Relaxed structures: HfMoSe3Te

Shear strain was applied to HfMoSe3Te between [11-20] and [0001]. The strain is the decrease of the right angle between them, in hundredths of a radian. Indices refer to the conventional cell of the ordered crystal (P3m1). Only the atoms relaxed in the strained cells.

HfMoSe3Te (P3m1), relaxed in optB88-vdW (CP2K):
{"group": "P3m1", "cell": {"a": 3.553, "c": 13.523}, "sites": [["Hf", "1c", "2/3", "1/3", 0.7346], ["Mo", "1a", 0, 0, 0.2554], ["Se", "1a", 0, 0, 0.6128], ["Se", "1c", "2/3", "1/3", 0.1359], ["Se", "1c", "2/3", "1/3", 0.3749], ["Te", "1a", 0, 0, 0.8863]]}

HfMoSe3Te (P3m1), +1.12% shear strain between [11-20] and [0001], relaxed in r2SCAN+rVV10 (VASP):
6
Lattice="1.7558 0.0097 3.0411 1.7558 0.0097 -3.0411 0.076 13.4336 0" pbc="T T T"
Mo 3.518 3.456 0.007
Se 0.077 8.226 -0.007
Te 3.574 11.923 -0.008
Se 1.77 1.848 1.02
Se 1.754 5.042 1.021
Hf 1.826 9.874 1.007

HfMoSe3Te (P3m1), +1.12% shear strain between [11-20] and [0001], relaxed in rev-vdW-DF2 (VASP):
6
Lattice="1.7394 0.0097 3.0128 1.7394 0.0097 -3.0128 0.0753 13.4213 0" pbc="T T T"
Mo 3.489 3.456 0.001
Se 0.072 8.169 -0.002
Te 3.536 11.966 -0.001
Se 1.758 1.825 1.006
Se 1.742 5.065 1.006
Hf 1.804 9.852 1.003

HfMoSe3Te (P3m1), +1.12% shear strain between [11-20] and [0001], relaxed in optB88-vdW (CP2K):
6
Lattice="1.7765 0.0098 3.077 1.7765 0.0098 -3.077 0.0769 13.5234 0" pbc="T T T"
Mo 3.559 3.478 0.001
Se 0.078 8.284 -0.001
Te 3.616 12.002 -0.001
Se 1.791 1.851 1.027
Se 1.774 5.084 1.027
Hf 1.848 9.939 1.024

HfMoSe3Te (P3m1), +2.25% shear strain between [11-20] and [0001], relaxed in r2SCAN+rVV10 (VASP):
6
Lattice="1.7558 0.0195 3.0411 1.7558 0.0195 -3.0411 0.1527 13.4336 0" pbc="T T T"
Mo 3.529 3.475 0.014
Se 0.15 8.226 -0.014
Te 3.631 11.943 -0.014
Se 1.789 1.857 1.028
Se 1.757 5.051 1.028
Hf 1.892 9.885 1

HfMoSe3Te (P3m1), +2.25% shear strain between [11-20] and [0001], relaxed in rev-vdW-DF2 (VASP):
6
Lattice="1.7394 0.0195 3.0128 1.7394 0.0195 -3.0128 0.1513 13.4213 0" pbc="T T T"
Mo 3.501 3.475 0.008
Se 0.144 8.17 -0.008
Te 3.592 11.985 -0.008
Se 1.778 1.835 1.012
Se 1.746 5.074 1.012
Hf 1.869 9.862 0.996

HfMoSe3Te (P3m1), +2.25% shear strain between [11-20] and [0001], relaxed in optB88-vdW (CP2K):
6
Lattice="1.7765 0.0197 3.077 1.7765 0.0197 -3.077 0.1545 13.5234 0" pbc="T T T"
Mo 3.58 3.5 0.007
Se 0.142 8.282 -0.008
Te 3.666 12.02 -0.007
Se 1.82 1.864 1.033
Se 1.787 5.096 1.033
Hf 1.905 9.946 1.018

HfMoSe3Te (P3m1), +3.38% shear strain between [11-20] and [0001], relaxed in r2SCAN+rVV10 (VASP):
6
Lattice="1.7558 0.0294 3.0411 1.7558 0.0294 -3.0411 0.2294 13.4336 0" pbc="T T T"
Mo 3.544 3.494 0.02
Se 0.221 8.228 -0.02
Te 3.684 11.963 -0.02
Se 1.812 1.867 1.033
Se 1.763 5.06 1.034
Hf 1.955 9.896 0.994

HfMoSe3Te (P3m1), +3.38% shear strain between [11-20] and [0001], relaxed in rev-vdW-DF2 (VASP):
6
Lattice="1.7394 0.0293 3.0128 1.7394 0.0293 -3.0128 0.2273 13.4213 0" pbc="T T T"
Mo 3.501 3.492 0.023
Se 0.228 8.172 -0.024
Te 3.659 12.007 -0.022
Se 1.787 1.842 1.027
Se 1.737 5.081 1.027
Hf 1.946 9.874 0.981

HfMoSe3Te (P3m1), +3.38% shear strain between [11-20] and [0001], relaxed in optB88-vdW (CP2K):
6
Lattice="1.7765 0.0296 3.077 1.7765 0.0296 -3.077 0.2321 13.5234 0" pbc="T T T"
Mo 3.578 3.525 0.023
Se 0.229 8.278 -0.024
Te 3.736 12.036 -0.023
Se 1.827 1.878 1.049
Se 1.777 5.11 1.049
Hf 1.985 9.951 1.003
